Sb3NbO7 (C2221)

Sb3NbO7 was built from Bi3NbO7 (C2221) by replacing Bi by Sb.

Structure relaxed by PBEsol in the program VASP. Also run on that structure: the hybrid HSE06 (VASP), r2SCAN (VASP) and mBEEF (VASP).

Computing times, on virtual CPUs of a shared Intel Xeon server
Method | k-points | One run
PBEsol (VASP) | 5×5×4 | 6.8 min on 2 CPUs
r2SCAN (VASP) | 5×5×4 | 5.6 min on 4 CPUs
mBEEF (VASP) | 5×5×4 | 5.5 min on 4 CPUs
MN12-SX (VASP) | 3×3×3 | 25 min on 16 CPUs
HSE06 (VASP) | 3×3×2 | 21 min on 16 CPUs
One run is the wall time to compute the 22-atom cell from scratch, at fixed geometry with those k-points, plus any analysis of its bands, orbitals and charges, which differs between methods. Semilocal runs correct the energies, forces and stresses of HSE06 (VASP) for a coarse k-mesh, and a single run's time leaves them out.

A machine-learned potential finds that this structure, once disturbed, distorts and gains at least 64 meV per atom. Spin-orbit coupling is left out of the properties listed below, though the crystal holds Sb. mBEEF is a meta-GGA that was fitted to molecules, solids and adsorption together. mBEEF typically makes a semiconductor's gap 0.5 eV too narrow. The HSE06 k-mesh is coarse, which can put its gap about 0.05 eV off.

Property | PBEsol | HSE06 | r2SCAN | mBEEF
Band gap (eV) | 1.13 | 1.99 | 1.37 | 1.36
Formation energy (eV/atom) | −1.756 | n/a | n/a | n/a
Volume per atom (Å³) | 13.97 | n/a | n/a | n/a
Harmonic-mean electron mass (m_e) | 0.561 | 0.567 | 0.593 | 0.595
Harmonic-mean hole mass (m_e) | 0.95 | 0.89 | 0.92 | 0.95

In PBEsol the gap is indirect; the valence edge is mainly O p and Sb s; the conduction edge is mainly Nb d and Sb p. The machine-learned potential MACE-MPA-0 has no result, as it relaxes the crystal to another structure.

Orthorhombic, C2221 (No. 20), with a = 7.657 Å, b = 10.723 Å, c = 7.487 Å
O 4b (0, 0.1558, 3/4), 4b (0, 0.4454, 1/4), 4b (0, 0.1271, 1/4), 8c (0.335, 0.1324, 0.060), 8c (0.290, 0.1120, 0.451)
Nb 4a (0.491, 0, 0)
Sb 4a (0.948, 0, 0), 8c (0.239, 0.2478, 0.257)

Nb has 6 O at 1.91 to 2.10 Å.